Computed properties of HfTi4MoN6 (C2/m)

The starting structure is that of TiN (Fm-3m), with 1/6 of the Ti replaced by Hf and 1/6 of the Ti replaced by Mo in one ordered arrangement.

r2SCAN: meta-GGA DFT (our DFT code), gave the structure
HSE06: hybrid DFT (our DFT code), at the r2SCAN geometry
PBEsol: plane-wave DFT (our DFT code), relaxed for itself

Computing times, on virtual CPUs of a shared AMD EPYC server
Method | k-points | One run
r2SCAN (our DFT code) | 12×12×5 | 84 s on 2 CPUs
r2SCAN (VASP) | 12×12×5 | not given
PBEsol (our DFT code) | 12×12×5 | 1.7 min on 1 CPU
r2SCAN+rVV10 (our DFT code) | 12×12×5 | 86 s on 1 CPU
HSE06 (our DFT code) | 11×11×5 | 63 s on 12 CPUs
One run is the wall time to compute the 12-atom cell from scratch, at fixed geometry with those k-points, plus any analysis of its bands, orbitals and charges, which differs between methods.

HSE06 tends to make a metal's bands too wide and its moments too large, so a GGA is often nearer to measurement. The density of states is a broadened average over interpolated bands, and can be 20% or more from the value at the Fermi level itself.

data_HfTi4MoN6
_symmetry_space_group_name_H-M 'C2/m'
_symmetry_Int_Tables_number 12
_cell_length_a 10.089
_cell_length_b 3.031
_cell_length_c 8.65
_cell_angle_alpha 90
_cell_angle_beta 115.04
_cell_angle_gamma 90
loop_
_atom_site_label
_atom_site_fract_x
_atom_site_fract_y
_atom_site_fract_z
N1 0.0015 0 0.7508
N2 0.6729 0 0.089
N3 0.323 0 0.4121
Ti1 0.335 0 0.1797
Ti2 0.6569 0 0.3402
Mo1 0 0 0.5
Hf1 0 0 0

Property | Method and value
Formation energy (eV/atom) | r2SCAN gives −1.660, PBEsol gives −1.652
Volume per atom (Å³) | r2SCAN gives 9.99, PBEsol gives 9.77
Bulk modulus (GPa) | PBEsol gives 296
Density of states within 0.4 eV of E_F (states/eV per atom) | r2SCAN gives 0.39, HSE06 gives 0.29, PBEsol gives 0.40
Shear modulus (GPa) | PBEsol gives 181
Debye temperature from elasticity (K) | PBEsol gives 745

It has no band gap in r2SCAN, and the states at the Fermi level are mainly Ti d. It has none in HSE06 either.

At 0 K, PBEsol finds no imaginary vibration at the zone centre, though the machine-learned potential PET-OMat-S finds it unstable, with imaginary vibration in a supercell of 48 atoms (down to 106i cm⁻¹).